Relaxed structures: BaAl2Te4

In BaAl2Te4, a fraction x of the Al atoms was replaced by Ga. Every composition used one cell of 14 atoms with 4 of these sites, and the atoms and the lattice relaxed.

BaAl2Te4 (P4/nbm), relaxed in LDA (our DFT code):
{"group": "P4/nbm", "origin": 2, "cell": {"a": 8.331, "c": 6.612}, "sites": [["Al", "2c", 0.25, 0.75, 0], ["Al", "2d", 0.25, 0.75, 0.5], ["Ba", "2a", 0.25, 0.25, 0], ["Te", "8m", 0.0777, 0.5777, 0.2518]]}

BaAl2Te4 (P4/nbm), relaxed in N12 (VASP):
{"group": "P4/nbm", "origin": 2, "cell": {"a": 8.558, "c": 6.598}, "sites": [["Al", "2c", 0.25, 0.75, 0], ["Al", "2d", 0.25, 0.75, 0.5], ["Ba", "2a", 0.25, 0.25, 0], ["Te", "8m", 0.0826, 0.5826, 0.2506]]}

BaAl2Te4 (P4/nbm), relaxed in HISS (our DFT code):
{"group": "P4/nbm", "origin": 2, "cell": {"a": 8.607, "c": 6.712}, "sites": [["Al", "2c", 0.25, 0.75, 0], ["Al", "2d", 0.25, 0.75, 0.5], ["Ba", "2a", 0.25, 0.25, 0], ["Te", "8m", 0.0848, 0.5848, 0.25]]}

BaAl2Te4 (P4/nbm), relaxed in PBEsol+D3(BJ) (SIESTA):
{"group": "P4/nbm", "origin": 2, "cell": {"a": 8.228, "c": 6.597}, "sites": [["Al", "2c", 0.25, 0.75, 0], ["Al", "2d", 0.25, 0.75, 0.5], ["Ba", "2a", 0.25, 0.25, 0], ["Te", "8m", 0.0733, 0.5733, 0.2543]]}

Ba2Al3GaTe8 (P-42m), relaxed in PBEsol (GPAW):
{"group": "P-42m", "cell": {"a": 8.436, "c": 6.661}, "sites": [["Al", "1b", 0.5, 0.5, 0.5], ["Al", "1c", 0, 0, 0.5], ["Al", "1d", 0.5, 0.5, 0], ["Ba", "2e", 0, 0.5, 0], ["Ga", "1a", 0, 0, 0], ["Te", "4n", 0.1718, 0.1718, 0.2525], ["Te", "4n", 0.3283, 0.3283, 0.748]]}

Ba2Al3GaTe8 (P-42m), relaxed in r2SCAN (our DFT code):
{"group": "P-42m", "cell": {"a": 8.634, "c": 6.753}, "sites": [["Al", "1b", 0.5, 0.5, 0.5], ["Al", "1c", 0, 0, 0.5], ["Al", "1d", 0.5, 0.5, 0], ["Ba", "2e", 0, 0.5, 0], ["Ga", "1a", 0, 0, 0], ["Te", "4n", 0.1662, 0.1662, 0.2511], ["Te", "4n", 0.334, 0.334, 0.7494]]}

Ba2Al3GaTe8 (P-42m), relaxed in N12 (VASP):
{"group": "P-42m", "cell": {"a": 8.545, "c": 6.616}, "sites": [["Al", "1b", 0.5, 0.5, 0.5], ["Al", "1c", 0, 0, 0.5], ["Al", "1d", 0.5, 0.5, 0], ["Ba", "2e", 0, 0.5, 0], ["Ga", "1a", 0, 0, 0], ["Te", "4n", 0.1681, 0.1681, 0.2525], ["Te", "4n", 0.3325, 0.3325, 0.7492]]}

Ba2Al3GaTe8 (P-42m), relaxed in HISS (our DFT code):
{"group": "P-42m", "cell": {"a": 8.592, "c": 6.721}, "sites": [["Al", "1b", 0.5, 0.5, 0.5], ["Al", "1c", 0, 0, 0.5], ["Al", "1d", 0.5, 0.5, 0], ["Ba", "2e", 0, 0.5, 0], ["Ga", "1a", 0, 0, 0], ["Te", "4n", 0.1655, 0.1655, 0.2505], ["Te", "4n", 0.3345, 0.3345, 0.7498]]}

BaAlGaTe4 (P-42m), relaxed in PBEsol (GPAW):
{"group": "P-42m", "cell": {"a": 8.433, "c": 6.66}, "sites": [["Al", "1c", 0, 0, 0.5], ["Al", "1d", 0.5, 0.5, 0], ["Ba", "2e", 0, 0.5, 0], ["Ga", "1a", 0, 0, 0], ["Ga", "1b", 0.5, 0.5, 0.5], ["Te", "4n", 0.1721, 0.1721, 0.2523], ["Te", "4n", 0.3281, 0.3281, 0.7486]]}

BaAlGaTe4 (P-42m), relaxed in LDA (our DFT code):
{"group": "P-42m", "cell": {"a": 8.311, "c": 6.605}, "sites": [["Al", "1c", 0, 0, 0.5], ["Al", "1d", 0.5, 0.5, 0], ["Ba", "2e", 0, 0.5, 0], ["Ga", "1a", 0, 0, 0], ["Ga", "1b", 0.5, 0.5, 0.5], ["Te", "4n", 0.1731, 0.1731, 0.2523], ["Te", "4n", 0.3271, 0.3271, 0.7477]]}

BaAlGaTe4 (P-42m), relaxed in N12 (VASP):
{"group": "P-42m", "cell": {"a": 8.539, "c": 6.64}, "sites": [["Al", "1c", 0, 0, 0.5], ["Al", "1d", 0.5, 0.5, 0], ["Ba", "2e", 0, 0.5, 0], ["Ga", "1a", 0, 0, 0], ["Ga", "1b", 0.5, 0.5, 0.5], ["Te", "4n", 0.168, 0.168, 0.2523], ["Te", "4n", 0.3321, 0.3321, 0.7514]]}

BaAlGaTe4 (P-42m), relaxed in HISS (our DFT code):
{"group": "P-42m", "cell": {"a": 8.586, "c": 6.726}, "sites": [["Al", "1c", 0, 0, 0.5], ["Al", "1d", 0.5, 0.5, 0], ["Ba", "2e", 0, 0.5, 0], ["Ga", "1a", 0, 0, 0], ["Ga", "1b", 0.5, 0.5, 0.5], ["Te", "4n", 0.1657, 0.1657, 0.2503], ["Te", "4n", 0.3344, 0.3344, 0.7501]]}

BaAlGaTe4 (P-42m), relaxed in PBEsol+D3(BJ) (SIESTA):
{"group": "P-42m", "cell": {"a": 8.217, "c": 6.587}, "sites": [["Al", "1c", 0, 0, 0.5], ["Al", "1d", 0.5, 0.5, 0], ["Ba", "2e", 0, 0.5, 0], ["Ga", "1a", 0, 0, 0], ["Ga", "1b", 0.5, 0.5, 0.5], ["Te", "4n", 0.178, 0.178, 0.2563], ["Te", "4n", 0.3224, 0.3224, 0.7459]]}

Ba2AlGa3Te8 (P-42m), relaxed in PBEsol (GPAW):
{"group": "P-42m", "cell": {"a": 8.417, "c": 6.661}, "sites": [["Al", "1c", 0, 0, 0.5], ["Ba", "2e", 0, 0.5, 0], ["Ga", "1a", 0, 0, 0], ["Ga", "1b", 0.5, 0.5, 0.5], ["Ga", "1d", 0.5, 0.5, 0], ["Te", "4n", 0.1725, 0.1725, 0.2529], ["Te", "4n", 0.3276, 0.3276, 0.7475]]}

Ba2AlGa3Te8 (P-42m), relaxed in r2SCAN (our DFT code):
{"group": "P-42m", "cell": {"a": 8.609, "c": 6.769}, "sites": [["Al", "1c", 0, 0, 0.5], ["Ba", "2e", 0, 0.5, 0], ["Ga", "1a", 0, 0, 0], ["Ga", "1b", 0.5, 0.5, 0.5], ["Ga", "1d", 0.5, 0.5, 0], ["Te", "4n", 0.1667, 0.1667, 0.2513], ["Te", "4n", 0.3333, 0.3333, 0.7492]]}

Ba2AlGa3Te8 (P-42m), relaxed in N12 (VASP):
{"group": "P-42m", "cell": {"a": 8.527, "c": 6.657}, "sites": [["Al", "1c", 0, 0, 0.5], ["Ba", "2e", 0, 0.5, 0], ["Ga", "1a", 0, 0, 0], ["Ga", "1b", 0.5, 0.5, 0.5], ["Ga", "1d", 0.5, 0.5, 0], ["Te", "4n", 0.1681, 0.1681, 0.2526], ["Te", "4n", 0.3314, 0.3314, 0.7494]]}

Ba2AlGa3Te8 (P-42m), relaxed in HISS (our DFT code):
{"group": "P-42m", "cell": {"a": 8.569, "c": 6.738}, "sites": [["Al", "1c", 0, 0, 0.5], ["Ba", "2e", 0, 0.5, 0], ["Ga", "1a", 0, 0, 0], ["Ga", "1b", 0.5, 0.5, 0.5], ["Ga", "1d", 0.5, 0.5, 0], ["Te", "4n", 0.1659, 0.1659, 0.2506], ["Te", "4n", 0.3342, 0.3342, 0.7496]]}

BaGa2Te4 (P4/nbm), relaxed in HSE06 (our DFT code):
{"group": "P4/nbm", "origin": 2, "cell": {"a": 8.59, "c": 6.769}, "sites": [["Ba", "2a", 0.25, 0.25, 0], ["Ga", "2c", 0.25, 0.75, 0], ["Ga", "2d", 0.25, 0.75, 0.5], ["Te", "8m", 0.083, 0.583, 0.2499]]}

BaGa2Te4 (P4/nbm), relaxed in LDA (our DFT code):
{"group": "P4/nbm", "origin": 2, "cell": {"a": 8.291, "c": 6.6}, "sites": [["Ba", "2a", 0.25, 0.25, 0], ["Ga", "2c", 0.25, 0.75, 0], ["Ga", "2d", 0.25, 0.75, 0.5], ["Te", "8m", 0.0764, 0.5764, 0.2528]]}

BaGa2Te4 (P4/nbm), relaxed in N12 (VASP):
{"group": "P4/nbm", "origin": 2, "cell": {"a": 8.523, "c": 6.68}, "sites": [["Ba", "2a", 0.25, 0.25, 0], ["Ga", "2c", 0.25, 0.75, 0], ["Ga", "2d", 0.25, 0.75, 0.5], ["Te", "8m", 0.0815, 0.5815, 0.2503]]}

BaGa2Te4 (P4/nbm), relaxed in HISS (our DFT code):
{"group": "P4/nbm", "origin": 2, "cell": {"a": 8.563, "c": 6.744}, "sites": [["Ba", "2a", 0.25, 0.25, 0], ["Ga", "2c", 0.25, 0.75, 0], ["Ga", "2d", 0.25, 0.75, 0.5], ["Te", "8m", 0.0841, 0.5841, 0.2502]]}
